Relaxed structures: Li8NbO6

The amount of N in Li8NbO6 was varied, by putting it in place of one O atom in cells of 30 and 15 atoms. In each cell the atoms and the lattice relaxed.

N substituting for O in Li8NbO6 (R-3), 8.33% N, relaxed in r2SCAN:
30
Lattice="2.7222 -4.6781 -0.0211 -2.7257 -4.6641 0.0478 -0.0452 3.1086 -10.1963" pbc="T T T"
Li -0.054 -0.015 -10.056
O 0.999 -1.508 -8.97
O 0.842 -4.822 -8.946
O -1.964 -3.016 -8.925
Li 1.633 -3.221 -8.351
Li -0.946 -4.475 -8.339
Li -0.767 -1.645 -8.344
Li 1.003 -1.398 -6.963
Li 0.88 -4.915 -6.935
Li -1.986 -3.033 -6.893
O -0.9 -4.517 -6.292
N 1.634 -3.148 -6.263
O -0.811 -1.659 -6.294
Nb 0.122 -3.12 -5.179
Li 0.037 0.068 -5.175
Li -0.035 -6.332 -4.91
O 0.745 -4.575 -3.84
O -1.748 -3.078 -3.814
O 0.832 -1.704 -3.848
Li -1.084 -4.745 -3.261
Li -0.972 -1.414 -3.287
Li 1.96 -3.207 -3.239
Li 0.711 -4.604 -1.853
Li 0.892 -1.732 -1.86
Li -1.678 -3.015 -1.837
O -1.052 -4.713 -1.188
O 1.907 -3.21 -1.236
O -0.899 -1.416 -1.212
Li -0.002 -6.22 -0.144
Nb 2.718 -4.678 -0.026

N substituting for O in Li8NbO6 (R-3), 8.33% N, relaxed in PBEsol:
30
Lattice="2.716 -4.676 -0.0208 -2.721 -4.6629 0.0459 -0.0487 3.1058 -10.1908" pbc="T T T"
Li -0.057 -0.003 -10.059
O 0.833 -4.818 -8.95
O 1.003 -1.509 -8.973
O -1.96 -3.015 -8.929
Li -0.948 -4.474 -8.335
Li 1.63 -3.222 -8.343
Li -0.767 -1.641 -8.348
Li 0.999 -1.404 -6.95
Li 0.875 -4.909 -6.924
Li -1.983 -3.032 -6.886
O -0.902 -4.519 -6.283
N 1.63 -3.147 -6.261
O -0.813 -1.658 -6.285
Nb 0.11 -3.121 -5.17
Li 0.021 0.067 -5.18
Li -0.05 -6.334 -4.923
O 0.741 -4.571 -3.839
O -1.74 -3.077 -3.82
O 0.829 -1.708 -3.846
Li -1.085 -4.748 -3.27
Li -0.972 -1.411 -3.295
Li 1.955 -3.207 -3.247
Li 0.891 -1.734 -1.857
Li 0.709 -4.605 -1.843
Li -1.674 -3.012 -1.836
O -1.059 -4.712 -1.181
O 1.904 -3.211 -1.23
O -0.894 -1.418 -1.203
Li 0 -6.23 -0.131
Nb 2.713 -4.676 -0.025

N substituting for O in Li8NbO6 (R-3), 8.33% N, relaxed in HSE06 (doubtful: the cells may differ in a second way, such as a distortion that only some of them made, so their differences needn't come from the stated change):
30
Lattice="2.7052 -4.6334 -0.0526 -2.762 -4.6501 0.0401 0.0169 3.0461 -10.1755" pbc="T T T"
Li -0.136 -0.099 -10.042
O 0.854 -4.792 -8.951
O 1.005 -1.524 -8.976
O -2 -3.005 -8.906
Li -0.951 -4.487 -8.425
Li 1.626 -3.211 -8.345
Li -0.745 -1.666 -8.335
Li 0.872 -4.905 -6.967
Li 1.028 -1.386 -6.974
Li -1.99 -3.055 -6.892
O -0.886 -4.511 -6.277
N 1.64 -3.147 -6.259
O -0.792 -1.69 -6.294
Nb 0.135 -3.121 -5.194
Li 0.086 0.061 -5.15
Li -0.061 -6.318 -4.929
O 0.735 -4.548 -3.86
O 0.832 -1.711 -3.877
O -1.755 -3.086 -3.829
Li -1.095 -4.75 -3.269
Li 1.975 -3.191 -3.254
Li -0.96 -1.435 -3.279
Li 0.7 -4.59 -1.881
Li -1.666 -3.03 -1.863
Li 0.9 -1.722 -1.817
O 1.947 -3.224 -1.267
O -1.05 -4.705 -1.198
O -0.901 -1.453 -1.227
Li 0.079 -6.142 -0.185
Nb 2.7 -4.634 -0.058

N substituting for O in Li8NbO6 (R-3), 8.33% N, relaxed in HSE12s (doubtful: the cells may differ in a second way, such as a distortion that only some of them made, so their differences needn't come from the stated change):
30
Lattice="2.6926 -4.6128 -0.0497 -2.7467 -4.6282 0.0402 0.0118 3.0353 -10.1223" pbc="T T T"
Li -0.134 -0.095 -9.982
O 0.849 -4.771 -8.901
O -1.992 -2.989 -8.858
O 0.997 -1.513 -8.927
Li -0.948 -4.462 -8.372
Li 1.612 -3.195 -8.298
Li -0.742 -1.658 -8.285
Li 0.866 -4.884 -6.93
Li -1.985 -3.037 -6.858
Li 1.02 -1.376 -6.938
O -0.791 -1.68 -6.259
O -0.885 -4.487 -6.246
N 1.628 -3.131 -6.223
Nb 0.13 -3.105 -5.163
Li 0.086 0.058 -5.126
Li -0.055 -6.285 -4.899
O 0.827 -1.703 -3.852
O 0.729 -4.527 -3.837
O -1.742 -3.07 -3.809
Li -0.957 -1.423 -3.256
Li -1.091 -4.729 -3.246
Li 1.968 -3.177 -3.234
Li 0.694 -4.565 -1.874
Li -1.655 -3.013 -1.855
Li 0.894 -1.717 -1.812
O 1.938 -3.208 -1.261
O -1.045 -4.683 -1.194
O -0.9 -1.442 -1.222
Li 0.074 -6.116 -0.191
Nb 2.687 -4.613 -0.055

N substituting for O in Li8NbO6 (R-3), 16.7% N, relaxed in r2SCAN:
15
Lattice="5.5066 -0.0191 -0.1062 -2.7559 4.6686 0.0377 -2.7644 -1.543 5.1504" pbc="T T T"
Li 2.722 1.446 0.121
O 3.748 0.035 1.17
O 0.851 1.401 1.226
O -2 3.221 1.277
Li 2.01 -0.111 1.822
Li -0.958 1.716 1.774
Li 1.669 3.04 1.777
Li -1.713 0.168 3.236
Li 0.893 1.311 3.205
Li -2.007 3.186 3.274
O 1.96 -0.111 3.847
O -0.891 1.714 3.895
N -3.85 3.088 4.017
Li -2.679 1.643 5.041
Nb -5.371 3.122 5.08

N substituting for O in Li8NbO6 (R-3), 16.7% N, relaxed in PBEsol:
15
Lattice="5.4994 -0.0188 -0.1059 -2.752 4.6638 0.0383 -2.7605 -1.5407 5.1445" pbc="T T T"
Li 2.707 1.444 0.108
O 3.751 0.035 1.161
O 0.851 1.398 1.223
O -1.994 3.221 1.273
Li 2.01 -0.109 1.814
Li -0.956 1.716 1.766
Li 1.67 3.035 1.775
Li -1.708 0.164 3.238
Li 0.893 1.315 3.209
Li -2.003 3.184 3.276
O 1.959 -0.11 3.849
O -0.887 1.712 3.9
N -3.841 3.086 4.012
Li -2.686 1.644 5.035
Nb -5.37 3.119 5.08

N substituting for O in Li8NbO6 (R-3), 16.7% N, relaxed in HSE06:
15
Lattice="5.5018 -0.0195 -0.1104 -2.7538 4.6588 0.0399 -2.7659 -1.5394 5.1406" pbc="T T T"
Li 2.708 1.436 0.132
O 3.745 0.035 1.162
O 0.847 1.392 1.22
O -2.009 3.219 1.275
Li 2.011 -0.118 1.817
Li -0.96 1.717 1.76
Li 1.661 3.033 1.77
Li -1.709 0.173 3.228
Li 0.889 1.3 3.199
Li -2.011 3.184 3.269
O 1.964 -0.116 3.838
O -0.89 1.718 3.89
N -3.855 3.081 4.018
Li -2.67 1.648 5.025
Nb -5.366 3.116 5.069

N substituting for O in Li8NbO6 (R-3), 16.7% N, relaxed in HSE12s:
15
Lattice="5.47 -0.0199 -0.1051 -2.7384 4.6405 0.0368 -2.7454 -1.5335 5.1106" pbc="T T T"
Li 2.699 1.431 0.135
O 3.731 0.036 1.157
O 0.844 1.386 1.215
O -1.996 3.206 1.266
Li 2.004 -0.118 1.81
Li -0.953 1.715 1.758
Li 1.651 3.017 1.763
Li -1.695 0.174 3.207
Li 0.885 1.291 3.18
Li -2 3.173 3.245
O 1.954 -0.116 3.819
O -0.885 1.712 3.866
N -3.831 3.069 3.992
Li -2.652 1.635 4.99
Nb -5.335 3.104 5.039
